Relaxed structures: PdSeO4

The amount of Ag in PdSeO4 was varied, by putting it in place of one Pd atom in cells of 36 and 24 atoms. In each cell the atoms and the lattice relaxed.

Ag substituting for Pd in PdSeO4 (C2/c), 16.7% Ag, spin-polarized, relaxed in PBEsol (VASP):
{"group": "P-1", "cell": {"a": 7.739, "b": 7.942, "c": 10.14, "alpha": 67.71, "beta": 86.02, "gamma": 81.92}, "sites": [["Ag", "1e", 0.5, 0.5, 0], ["O", "2i", 0.0711, 0.9, 0.6726], ["O", "2i", 0.0722, 0.213, 0.0291], ["O", "2i", 0.077, 0.5494, 0.3511], ["O", "2i", 0.2077, 0.001, 0.8736], ["O", "2i", 0.2103, 0.6635, 0.5443], ["O", "2i", 0.2193, 0.3147, 0.2192], ["O", "2i", 0.2792, 0.637, 0.8691], ["O", "2i", 0.2857, 0.294, 0.5491], ["O", "2i", 0.2876, 0.9485, 0.2229], ["O", "2i", 0.4252, 0.933, 0.6796], ["O", "2i", 0.4258, 0.243, 0.0197], ["O", "2i", 0.4296, 0.5898, 0.3512], ["Pd", "1a", 0, 0, 0], ["Pd", "2i", 0.0042, 0.3249, 0.3378], ["Pd", "2i", 0.4978, 0.1715, 0.6644], ["Se", "2i", 0.2444, 0.8634, 0.779], ["Se", "2i", 0.2505, 0.5219, 0.4536], ["Se", "2i", 0.2536, 0.1761, 0.1254]]}

Ag substituting for Pd in PdSeO4 (C2/c), 25% Ag, spin-polarized, relaxed in PBEsol (VASP):
{"group": "P-1", "cell": {"a": 6.081, "b": 8.029, "c": 8.729, "alpha": 109.51, "beta": 108.7, "gamma": 90.91}, "sites": [["Ag", "1f", 0.5, 0, 0.5], ["O", "2i", 0.0242, 0.7653, 0.574], ["O", "2i", 0.1877, 0.9557, 0.2831], ["O", "2i", 0.188, 0.2796, 0.2141], ["O", "2i", 0.2046, 0.9758, 0.9259], ["O", "2i", 0.2598, 0.5345, 0.7212], ["O", "2i", 0.3165, 0.5052, 0.0744], ["O", "2i", 0.3399, 0.2091, 0.7881], ["O", "2i", 0.4849, 0.7144, 0.4253], ["Pd", "1g", 0, 0.5, 0.5], ["Pd", "2i", 0.2612, 0.241, 0.9998], ["Se", "2i", 0.0429, 0.122, 0.2482], ["Se", "2i", 0.4443, 0.3831, 0.7501]]}
